Monoclinic CsHS3 from first principles

The starting structure is a calculated one from the Alexandria database (agm005919369).

Our DFT code relaxed the cell in r2SCAN, with our DFT code's soft PAW datasets, plane waves to 500 eV, Gaussian smearing of 0.02 eV. A copy was also relaxed with the hybrid HSE06 (VASP) and PBEsol (our DFT code).

Computing times, on virtual CPUs of a shared AMD EPYC server
Method | k-points | One run
r2SCAN (our DFT code) | 6×3×4 | 74 s on 1 CPU
PBEsol (our DFT code) | 6×3×4 | 46 s on 1 CPU
TPSS (VASP) | 6×3×4 | not given
r2SCAN+SOC (our DFT code) | 6×3×4 | 2.2 min on 1 CPU
PBE0 (VASP) | 3×2×2 | not given
HSE06 (VASP) | 3×2×2 | not given
HSE06 (our DFT code) | 3×2×2 | 70 s on 1 CPU
One run is the wall time to compute the 10-atom cell from scratch, at fixed geometry with those k-points, plus any analysis of its bands, orbitals and charges, which differs between methods. Semilocal runs correct the energies, forces and stresses of PBE0 (VASP), HSE06 (VASP) and HSE06 (our DFT code) for a coarse k-mesh, and a single run's time leaves them out.

The formation energy's elemental references include the S8 molecule. The HSE06 k-mesh is coarse, which can put its gap about 0.05 eV off.

data_CsHS3
_symmetry_space_group_name_H-M 'P21'
_symmetry_Int_Tables_number 4
_cell_length_a 4.872
_cell_length_b 8.367
_cell_length_c 7.064
_cell_angle_alpha 90
_cell_angle_beta 102.07
_cell_angle_gamma 90
loop_
_atom_site_label
_atom_site_fract_x
_atom_site_fract_y
_atom_site_fract_z
H1 0.1321 0.1012 0.7679
S1 0.6132 0.2007 0.628
S2 0.1058 0.5114 0.3126
S3 0.5241 0.7664 0.128
Cs1 0.0573 0.074 0.2083

Band gap (eV): r2SCAN gives 1.97, HSE06 gives 2.88, PBEsol gives 1.61
Formation energy (eV/atom): r2SCAN gives −0.582, HSE06 gives −0.518, PBEsol gives −0.518
Volume per atom (Å³): r2SCAN gives 28.16, HSE06 gives 29.56, PBEsol gives 26.71
Mean static permittivity: r2SCAN gives 6.2
Bulk modulus (GPa): PBEsol gives 11
Harmonic-mean electron mass (m_e): r2SCAN gives 1.088, HSE06 gives 1.072, PBEsol gives 0.981

In r2SCAN the gap is indirect; the valence edge is mainly S p. PBE0 typically makes a semiconductor's gap 0.5 eV too wide. The hybrid PBE0 in the program VASP disagrees on the band gap, giving 3.62 eV.

At 0 K, r2SCAN finds no imaginary vibration at the zone centre, though PBEsol finds a vibration that is very soft or unstable.